Tetragonal Rb2SnBr4Cl2 from first principles

Rb2SnBr4Cl2 was modelled from K2SnBr6 (Fm-3m) by replacing K by Rb, then replacing 33.3% of the Br by Cl in an ordered pattern.

VASP relaxed the cell in PBEsol, with PBE PAW potentials (Cl, Br, Rb_sv, Sn_d), a 450 eV cutoff, Gaussian smearing of 0.02 eV. That geometry also served for the hybrid HSE06@PBE (GPAW). A copy was also relaxed with the machine-learned potential SevenNet-l3i5.

Computing times, on virtual CPUs of a shared server
Method | k-points | One run
PBEsol (VASP) | 4×4×4 | not given
HSE06@PBE (GPAW) | 2×2×2 | 50 s on 2 CPUs
SevenNet-l3i5 | n/a | under 1 s on 1 CPU
One run is the wall time to compute the 9-atom cell from scratch, at fixed geometry with those k-points, plus any analysis of its bands, orbitals and charges, which differs between methods.

The formation energy's elemental references include the Br2 molecule.

Property | Method and value
Band gap (eV) | PBEsol gives 1.34, HSE06@PBE gives 2.46
Formation energy (eV/atom) | PBEsol gives −1.421, SevenNet-l3i5 gives −1.379
Volume per atom (Å³) | PBEsol gives 31.84, SevenNet-l3i5 gives 35.16
Harmonic-mean electron mass (m_e) | PBEsol gives 0.356
Long-wavelength refractive index | PBEsol gives 1.84

In PBEsol the gap is direct; the valence edge is mainly Br p; the conduction edge is mainly Sn s and Br p.

At 0 K, PBEsol finds a vibration that is very soft or unstable. Its PBEsol energy of mixing from Rb2SnBr6 and Rb2SnCl6 in the Fm-3m structure is +4 meV/atom.

The crystal is tetragonal (I4/mmm). Its primitive cell in extended XYZ format, in Å:
9
Lattice="0 5.2623 5.1734 5.2623 0 5.1734 5.2623 5.2623 0" pbc="T T T"
Rb 7.893 7.893 7.76
Rb 2.631 2.631 2.587
Cl 5.262 5.262 2.457
Cl 5.262 5.262 7.89
Br 2.611 5.262 5.173
Br 5.262 2.611 5.173
Br 7.914 5.262 5.173
Br 5.262 7.914 5.173
Sn 0 0 0

Sn has 4 Br at 2.61 and 2 Cl at 2.46 Å.